Relaxed structures: Ru

Hydrostatic pressure was applied to Ru. The atoms and the lattice relaxed at each pressure.

Ru (P63/mmc), at 2 GPa, relaxed in vdW-DF-cx (Quantum ESPRESSO):
{"group": "P6_3/mmc", "cell": {"a": 2.69, "c": 4.251}, "sites": [["Ru", "2c", "1/3", "2/3", 0.25]]}

Ru (P63/mmc), at 2 GPa, relaxed in revTPSS (VASP):
{"group": "P6_3/mmc", "cell": {"a": 2.693, "c": 4.265}, "sites": [["Ru", "2c", "1/3", "2/3", 0.25]]}

Ru (P63/mmc), at 4 GPa, relaxed in vdW-DF-cx (Quantum ESPRESSO):
{"group": "P6_3/mmc", "cell": {"a": 2.685, "c": 4.244}, "sites": [["Ru", "2c", "1/3", "2/3", 0.25]]}

Ru (P63/mmc), at 4 GPa, relaxed in revTPSS (VASP):
{"group": "P6_3/mmc", "cell": {"a": 2.688, "c": 4.257}, "sites": [["Ru", "2c", "1/3", "2/3", 0.25]]}

Ru (P63/mmc), at 8 GPa, relaxed in vdW-DF-cx (Quantum ESPRESSO):
{"group": "P6_3/mmc", "cell": {"a": 2.675, "c": 4.23}, "sites": [["Ru", "2c", "1/3", "2/3", 0.25]]}

Ru (P63/mmc), at 8 GPa, relaxed in revTPSS (VASP):
{"group": "P6_3/mmc", "cell": {"a": 2.679, "c": 4.244}, "sites": [["Ru", "2c", "1/3", "2/3", 0.25]]}
